Crystal record: HfZrV2H8 (R-3m)

This crystal was built from ZrTiH4 (C2/m; itself made from TiH2 by substitution) by replacing Ti by V, then replacing 50% of the Zr by Hf in an ordered pattern. Its cell repeats the parent's along one axis only, so it is a superlattice, whose gap and energy can be far from those of a well-mixed alloy.

How was it computed?
Structure relaxed by PBE in the program VASP. Relaxed separately: the machine-learned potential PET-OMat-S.

Computing times, on virtual CPUs of a shared server
Method | k-points | One run
PBE (VASP) | 7×7×7 | 3.1 min on 2 CPUs
LAK (VASP) | 7×7×7 | 17 min on 2 CPUs
PET-OMat-S | n/a | under 1 s on 1 CPU
One run is the wall time to compute the 12-atom cell from scratch, at fixed geometry with those k-points, plus any analysis of its bands, orbitals and charges, which differs between methods.

Bulk HfZrV2H8 was computed with parallel spins. At its relaxed geometry under PBE, one antiparallel start ends within 15 meV per magnetic atom, so the true order is left open.

Where are the atoms?
The crystal is trigonal (R-3m). Its primitive cell in POSCAR format:
HfZrV2H8
1.0
3.1901 -0.0859 0.1239
-1.6719 -2.7211 0
0.4537 1.5954 -10.5778
H V Hf Zr
8 2 1 1
Direct
0.309 0.618 0.927
0.8067 0.6134 0.4202
0.9349 0.8698 0.8046
0.4334 0.8667 0.3001
0.5666 0.1333 0.6999
0.0651 0.1302 0.1954
0.1933 0.3866 0.5798
0.691 0.382 0.073
0.2509 0.5017 0.7526
0.7491 0.4983 0.2474
0 0 0
0.5 0 0.5

What does the calculation predict?
Formation energy (eV/atom): PBE gives −0.308, PET-OMat-S gives −0.342
Spin moment per atom (μB): PBE gives 0.22
Volume per atom (Å³): PBE gives 7.76, PET-OMat-S gives 7.70
Bulk modulus (GPa): PET-OMat-S gives 142

It has no band gap in PBE, and the states at the Fermi level are mainly V d. With 9×9×9 k-points in place of 7×7×7, PBE converged to another spin state. Local-orbital LDA in the program SIESTA disagrees on the spin moment per atom, giving 0.00 μB.

What is known of its stability?
At 0 K, PET-OMat-S finds no imaginary vibration in a supercell of 48 atoms.